Relaxed structures: InTe

Films of InTe with (010) faces were cut to different thicknesses. Each has the bulk's composition, and bare surfaces. The in-plane lattice was held at the bulk's, and all atoms relaxed.

The (010) surface of InTe (C2/m), 4.5 Å film, relaxed in PBEsol (GPAW):
8
Lattice="11.4907 -0.0958 0 -0.2208 4.7531 0 0 0 15.2278" pbc="T T F"
Te 8.949 2.274 5.879
Te 2.321 2.384 5.879
In 10.087 -0.048 7.236
In 1.183 4.705 7.236
In 7.039 2.28 7.992
In 4.231 2.377 7.992
Te 8.177 -0.041 9.349
Te 3.093 4.698 9.349
